Relaxed structures: TiMoN

A uniaxial stress strained TiMoN along [110]. Positive strain is tensile. The atoms and the rest of the lattice relaxed, so that the only stress is the imposed one.

TiMoN (I41md), -1% uniaxial strain along [110], relaxed in r2SCAN (VASP):
{"group": "Fdd2", "cell": {"a": 5.927, "b": 6.01, "c": 8.072}, "sites": [["Mo", "8a", 0, 0, 0.9924], ["N", "8a", 0, 0, 0.2512], ["Ti", "8a", 0, 0, 0.5065]]}

TiMoN (I41md), -1% uniaxial strain along [110], relaxed in PBEsol (VASP):
{"group": "Fdd2", "cell": {"a": 5.867, "b": 5.952, "c": 8.116}, "sites": [["Mo", "8a", 0, 0, 0.9977], ["N", "8a", 0, 0, 0.2511], ["Ti", "8a", 0, 0, 0.5012]]}

TiMoN (I41md), +1% uniaxial strain along [110], relaxed in r2SCAN (VASP):
{"group": "Fdd2", "cell": {"a": 5.965, "b": 6.047, "c": 8.015}, "sites": [["Mo", "8a", 0, 0, 0.2589], ["N", "8a", 0, 0, 0.9989], ["Ti", "8a", 0, 0, 0.7422]]}

TiMoN (I41md), +1% uniaxial strain along [110], relaxed in PBEsol (VASP):
{"group": "Fdd2", "cell": {"a": 5.9, "b": 5.985, "c": 8.051}, "sites": [["Mo", "8a", 0, 0, 0.2543], ["N", "8a", 0, 0, 0.9989], ["Ti", "8a", 0, 0, 0.7468]]}

TiMoN (I41md), +2% uniaxial strain along [110], relaxed in r2SCAN (VASP):
{"group": "Fdd2", "cell": {"a": 5.944, "b": 6.107, "c": 7.992}, "sites": [["Mo", "8a", 0, 0, 0.2594], ["N", "8a", 0, 0, 0.9989], ["Ti", "8a", 0, 0, 0.7418]]}

TiMoN (I41md), +2% uniaxial strain along [110], relaxed in PBEsol (VASP):
{"group": "Fdd2", "cell": {"a": 5.874, "b": 6.045, "c": 8.031}, "sites": [["Mo", "8a", 0, 0, 0.2547], ["N", "8a", 0, 0, 0.9989], ["Ti", "8a", 0, 0, 0.7464]]}

TiMoN (I41md), +2% uniaxial strain along [110], other dimensions held, relaxed in r2SCAN (VASP):
{"group": "Fdd2", "cell": {"a": 5.987, "b": 6.107, "c": 8.042}, "sites": [["Mo", "8a", 0, 0, 0.2579], ["N", "8a", 0, 0, 0.9988], ["Ti", "8a", 0, 0, 0.7433]]}

TiMoN (I41md), +2% uniaxial strain along [110], other dimensions held, relaxed in PBEsol (VASP):
{"group": "Fdd2", "cell": {"a": 5.926, "b": 6.045, "c": 8.079}, "sites": [["Mo", "8a", 0, 0, 0.253], ["N", "8a", 0, 0, 0.9989], ["Ti", "8a", 0, 0, 0.7481]]}
